Relaxed structures: BeZnS2

In strained BeZnS2, one S atom in 18 (next to 3 Be and 1 Zn) was replaced by P, Cl or As. All runs used one cell of 36 atoms, in which the atoms and the lattice normal to the strained plane relaxed.

P substituting for S (next to 3 Be and 1 Zn) in BeZnS2 (P3m1), under -3% of biaxial strain in the (0001) plane, 1 in 18, relaxed in PBE (GPAW):
{"group": "R3m", "cell": {"a": 10.592, "c": 18.421}, "sites": [["Be", "9b", 0.1106, 0.5553, 0.278], ["Be", "9b", 0.1106, 0.5553, 0.6109], ["Be", "9b", 0.1108, 0.2215, 0.2767], ["P", "3a", 0, 0, 0.313], ["S", "3a", 0, 0, 0.6487], ["S", "3a", 0, 0, 0.9811], ["S", "9b", 0.1094, 0.5547, 0.8283], ["S", "9b", 0.11, 0.2201, 0.4974], ["S", "9b", 0.1102, 0.5551, 0.496], ["S", "18c", 0.0004, 0.3343, 0.3143], ["Zn", "3a", 0, 0, 0.1077], ["Zn", "3a", 0, 0, 0.4359], ["Zn", "3a", 0, 0, 0.7748], ["Zn", "18c", 0.0012, 0.3358, 0.1069]]}

Cl substituting for S (next to 3 Be and 1 Zn) in BeZnS2 (P3m1), under -3% of biaxial strain in the (0001) plane, 1 in 18, relaxed in PBE (GPAW):
{"group": "R3m", "cell": {"a": 10.592, "c": 18.496}, "sites": [["Be", "9b", 0.0899, 0.545, 0.9398], ["Be", "9b", 0.1102, 0.5551, 0.2776], ["Be", "9b", 0.1107, 0.2215, 0.9424], ["Cl", "3a", 0, 0, 0.3125], ["S", "3a", 0, 0, 0.648], ["S", "3a", 0, 0, 0.9803], ["S", "9b", 0.1063, 0.5532, 0.1644], ["S", "9b", 0.11, 0.555, 0.8291], ["S", "9b", 0.1108, 0.5554, 0.4956], ["S", "18c", 0.0007, 0.334, 0.6478], ["Zn", "3a", 0, 0, 0.1071], ["Zn", "3a", 0, 0, 0.4517], ["Zn", "3a", 0, 0, 0.7742], ["Zn", "18c", 0.0002, 0.3334, 0.4404]]}

As substituting for S (next to 3 Be and 1 Zn) in BeZnS2 (P3m1), under -3% of biaxial strain in the (0001) plane, 1 in 18, relaxed in PBE (GPAW):
{"group": "R3m", "cell": {"a": 10.592, "c": 18.474}, "sites": [["As", "3a", 0, 0, 0.3136], ["Be", "9b", 0.1035, 0.5518, 0.9414], ["Be", "9b", 0.1106, 0.5553, 0.2782], ["Be", "9b", 0.1109, 0.5554, 0.6105], ["S", "3a", 0, 0, 0.649], ["S", "3a", 0, 0, 0.9812], ["S", "9b", 0.1084, 0.5542, 0.8276], ["S", "9b", 0.11, 0.555, 0.496], ["S", "9b", 0.1109, 0.2218, 0.4984], ["S", "18c", 0.0003, 0.3349, 0.3144], ["Zn", "3a", 0, 0, 0.1079], ["Zn", "3a", 0, 0, 0.4403], ["Zn", "3a", 0, 0, 0.7751], ["Zn", "18c", 0.0009, 0.3364, 0.1068]]}
